Relaxed structures: AgTl2CrCl6

Films of AgTl2CrCl6 with (010) faces were cut to different thicknesses. Each has the bulk's composition, and bare surfaces. Indices refer to the conventional cell of the ordered crystal (C2/m). The in-plane lattice was held at the bulk's, and all atoms relaxed.

The (010) surface of AgTl2CrCl6 (C2/m), 6.9 Å film, spin-polarized, relaxed in PBEsol:
20
Lattice="9.7157 -0.0002 0 -0.1215 7.1357 0 0 0 19.7332" pbc="T T F"
Cl 9.534 1.859 6.58
Cl 0.061 5.276 6.58
Cl 2.319 3.312 8.094
Cr -0.061 3.568 8.069
Cl 7.275 3.823 8.094
Tl 1.973 0.114 8.24
Ag 4.797 3.568 8.245
Tl 7.621 7.021 8.24
Cl 9.48 1.978 9.833
Cl 0.114 5.157 9.833
Cl 5.033 1.589 9.901
Cl 4.562 5.546 9.901
Ag 0 0 11.488
Tl 2.824 3.453 11.493
Tl 6.77 3.682 11.493
Cl 2.478 0.255 11.639
Cl 7.116 6.88 11.639
Cr 4.858 0 11.664
Cl 4.979 1.708 13.153
Cl 4.615 5.427 13.153

The (010) surface of AgTl2CrCl6 (C2/m), 10.3 Å film, spin-polarized, relaxed in PBEsol:
30
Lattice="9.7157 -0.0002 0 -0.1215 7.1357 0 0 0 23.1791" pbc="T T F"
Cl 9.534 1.906 6.494
Cl 0.061 5.23 6.494
Tl 1.942 0.269 7.919
Tl 7.652 6.867 7.919
Cr -0.061 3.568 8.055
Cl 2.274 3.35 8.156
Cl 7.321 3.785 8.156
Ag 4.797 3.568 9.598
Cl 9.527 1.857 9.754
Cl 0.067 5.278 9.754
Cl 5.57 1.38 9.866
Cl 4.024 5.755 9.866
Ag 0 0 11.59
Cr 4.858 0 11.59
Cl 2.693 0.807 11.59
Tl 7.557 3.396 11.59
Tl 2.037 3.739 11.59
Cl 6.901 6.328 11.59
Cl 5.57 1.38 13.313
Cl 4.024 5.755 13.313
Cl 9.527 1.857 13.425
Cl 0.067 5.278 13.425
Ag 4.797 3.568 13.581
Cl 2.274 3.35 15.023
Cl 7.321 3.785 15.023
Cr -0.061 3.568 15.124
Tl 1.942 0.269 15.26
Tl 7.652 6.867 15.26
Cl 9.534 1.906 16.685
Cl 0.061 5.23 16.685

The (010) surface of AgTl2CrCl6 (C2/m), 13.8 Å film, spin-polarized, relaxed in PBEsol:
40
Lattice="9.7157 -0.0002 0 -0.1215 7.1357 0 0 0 26.625" pbc="T T F"
Cl 9.529 1.882 6.537
Cl 0.065 5.254 6.537
Tl 1.956 0.15 8.109
Cl 2.306 3.317 8.088
Cr -0.061 3.568 8.057
Cl 7.289 3.819 8.088
Tl 7.638 6.986 8.109
Ag 4.797 3.568 8.654
Cl 9.512 1.909 9.792
Cl 0.082 5.226 9.792
Cl 5.384 1.486 9.87
Cl 4.211 5.649 9.87
Tl 7.335 3.478 11.52
Tl 2.259 3.657 11.52
Cr 4.858 0 11.571
Cl 2.587 0.557 11.602
Cl 7.008 6.578 11.602
Ag 0 0 11.685
Cl 5.235 1.643 13.188
Cl 4.359 5.493 13.188
Cl 9.277 1.925 13.437
Cl 0.317 5.211 13.437
Ag 4.797 3.568 14.94
Cl 2.21 3.01 15.023
Cl 7.384 4.125 15.023
Tl 7.177 0.089 15.105
Cr -0.061 3.568 15.054
Tl 2.417 7.046 15.105
Cl 5.001 1.658 16.833
Cl 9.129 2.081 16.755
Cl 0.465 5.054 16.755
Cl 4.593 5.477 16.833
Ag 0 0 17.971
Cl 2.492 0.251 18.537
Tl 2.841 3.418 18.516
Tl 6.753 3.717 18.516
Cl 7.103 6.885 18.537
Cr 4.858 0 18.568
Cl 4.983 1.686 20.088
Cl 4.611 5.45 20.088
